Relaxed structures: HfPd2Al

In HfPd2Al, every Hf atom was replaced by Ti, Zr, Nb or Ta. Each began in the structure of HfPd2Al, and the atoms and the lattice relaxed within its symmetry.

HfPd2Al (P63/mmc), relaxed in r2SCAN (VASP):
{"group": "P6_3/mmc", "cell": {"a": 4.262, "c": 8.529}, "sites": [["Al", "2a", 0, 0, 0], ["Hf", "2c", "1/3", "2/3", 0.25], ["Pd", "4f", "1/3", "2/3", 0.5864]]}

TiPd2Al (P63/mmc), relaxed in PBEsol (VASP):
{"group": "P6_3/mmc", "cell": {"a": 4.192, "c": 8.163}, "sites": [["Al", "2a", 0, 0, 0], ["Pd", "4f", "1/3", "2/3", 0.5864], ["Ti", "2c", "1/3", "2/3", 0.25]]}

ZrPd2Al (P63/mmc), relaxed in PBEsol (VASP):
{"group": "P6_3/mmc", "cell": {"a": 4.268, "c": 8.5}, "sites": [["Al", "2a", 0, 0, 0], ["Pd", "4f", "1/3", "2/3", 0.5854], ["Zr", "2c", "1/3", "2/3", 0.25]]}

NbPd2Al (P63/mmc), relaxed in PBEsol (VASP):
{"group": "P6_3/mmc", "cell": {"a": 4.229, "c": 8.174}, "sites": [["Al", "2a", 0, 0, 0], ["Nb", "2c", "1/3", "2/3", 0.25], ["Pd", "4f", "1/3", "2/3", 0.5854]]}

TaPd2Al (P63/mmc), relaxed in PBEsol (VASP):
{"group": "P6_3/mmc", "cell": {"a": 4.226, "c": 8.155}, "sites": [["Al", "2a", 0, 0, 0], ["Pd", "4f", "1/3", "2/3", 0.5859], ["Ta", "2c", "1/3", "2/3", 0.25]]}

NbPd2Al (P63/mmc), held on the lattice of HfPd2Al, relaxed in r2SCAN (VASP):
{"group": "P6_3/mmc", "cell": {"a": 4.262, "c": 8.529}, "sites": [["Al", "2a", 0, 0, 0], ["Nb", "2c", "1/3", "2/3", 0.25], ["Pd", "4f", "1/3", "2/3", 0.5869]]}

NbPd2Al (P63/mmc), held on the lattice of HfPd2Al, relaxed in PBEsol (VASP):
{"group": "P6_3/mmc", "cell": {"a": 4.249, "c": 8.444}, "sites": [["Al", "2a", 0, 0, 0], ["Nb", "2c", "1/3", "2/3", 0.25], ["Pd", "4f", "1/3", "2/3", 0.5865]]}
